Relaxed structures: Sc2AlIn3N6

Shear strain was applied to Sc2AlIn3N6 between [100] and [010]. The strain is the decrease of the right angle between them, in hundredths of a radian. Indices refer to the conventional cell of the ordered crystal (C2/m). On the hexagonal axes of the simpler crystal in which Al and Sc aren't told apart, [010] is of the type <11-20> and [100] is of the type <10-10>. Only the atoms relaxed in the strained cells.

Sc2AlIn3N6 (C2/m), relaxed in r2SCAN (VASP):
{"group": "C2/m", "cell": {"a": 5.547, "b": 9.633, "c": 5.51, "beta": 109.46}, "sites": [["Al", "2a", 0, 0, 0], ["In", "2d", 0, 0.5, 0.5], ["In", "4h", 0, 0.1648, 0.5], ["N", "4i", 0.241, 0, 0.7741], ["N", "8j", 0.2372, 0.1593, 0.2346], ["Sc", "4g", 0, 0.334, 0]]}

Sc2AlIn3N6 (C2/m), +1.12% shear strain between [100] and [010], relaxed in r2SCAN (VASP):
{"group": "P-1", "cell": {"a": 5.51, "b": 5.531, "c": 5.547, "alpha": 60.55, "beta": 70.54, "gamma": 80.57}, "sites": [["Al", "1a", 0, 0, 0], ["In", "1f", 0.5, 0, 0.5], ["In", "2i", 0.4998, 0.3295, 0.8354], ["N", "2i", 0.2259, 0.0004, 0.2408], ["N", "2i", 0.2341, 0.6819, 0.9222], ["N", "2i", 0.2352, 0.3191, 0.6029], ["Sc", "2i", 0.0001, 0.6679, 0.6664]]}

Sc2AlIn3N6 (C2/m), +1.12% shear strain between [100] and [010], relaxed in LDA (VASP):
{"group": "P-1", "cell": {"a": 5.438, "b": 5.472, "c": 5.49, "alpha": 60.53, "beta": 70.46, "gamma": 80.53}, "sites": [["Al", "1a", 0, 0, 0], ["In", "1f", 0.5, 0, 0.5], ["In", "2i", 0.4999, 0.3304, 0.835], ["N", "2i", 0.2255, 0.0003, 0.2422], ["N", "2i", 0.2329, 0.6812, 0.9227], ["N", "2i", 0.2338, 0.3196, 0.6029], ["Sc", "2i", 0.0001, 0.6679, 0.6664]]}

Sc2AlIn3N6 (C2/m), +2.25% shear strain between [100] and [010], relaxed in r2SCAN (VASP):
{"group": "P-1", "cell": {"a": 5.504, "b": 5.51, "c": 5.547, "alpha": 70.54, "beta": 61.04, "gamma": 80.72}, "sites": [["Al", "1a", 0, 0, 0], ["In", "1g", 0, 0.5, 0.5], ["In", "2i", 0.3296, 0.4996, 0.8356], ["N", "2i", 0.0007, 0.2259, 0.2406], ["N", "2i", 0.3176, 0.7664, 0.0778], ["N", "2i", 0.3196, 0.2357, 0.6022], ["Sc", "2i", 0.3321, 0.9998, 0.3333]]}

Sc2AlIn3N6 (C2/m), +2.25% shear strain between [100] and [010], relaxed in LDA (VASP):
{"group": "P-1", "cell": {"a": 5.438, "b": 5.445, "c": 5.49, "alpha": 61.02, "beta": 70.46, "gamma": 80.68}, "sites": [["Al", "1a", 0, 0, 0], ["In", "1f", 0.5, 0, 0.5], ["In", "2i", 0.4997, 0.3304, 0.8351], ["N", "2i", 0.2256, 0.0006, 0.242], ["N", "2i", 0.2325, 0.6816, 0.9227], ["N", "2i", 0.2343, 0.3201, 0.6023], ["Sc", "2i", 0.0002, 0.6679, 0.6667]]}

Sc2AlIn3N6 (C2/m), +3.38% shear strain between [100] and [010], relaxed in r2SCAN (VASP):
{"group": "P-1", "cell": {"a": 5.477, "b": 5.51, "c": 5.548, "alpha": 70.54, "beta": 61.53, "gamma": 80.86}, "sites": [["Al", "1a", 0, 0, 0], ["In", "1g", 0, 0.5, 0.5], ["In", "2i", 0.3296, 0.4994, 0.8357], ["N", "2i", 0.0011, 0.2259, 0.2402], ["N", "2i", 0.3171, 0.7669, 0.0777], ["N", "2i", 0.3202, 0.2363, 0.6014], ["Sc", "2i", 0.3322, 0.9998, 0.3329]]}

Sc2AlIn3N6 (C2/m), +3.38% shear strain between [100] and [010], relaxed in LDA (VASP):
{"group": "P-1", "cell": {"a": 5.418, "b": 5.438, "c": 5.491, "alpha": 70.46, "beta": 61.51, "gamma": 80.82}, "sites": [["Al", "1a", 0, 0, 0], ["In", "1g", 0, 0.5, 0.5], ["In", "2i", 0.3304, 0.4995, 0.8353], ["N", "2i", 0.0009, 0.2256, 0.2417], ["N", "2i", 0.318, 0.768, 0.0773], ["N", "2i", 0.3206, 0.2348, 0.6016], ["Sc", "2i", 0.3322, 0.9997, 0.333]]}
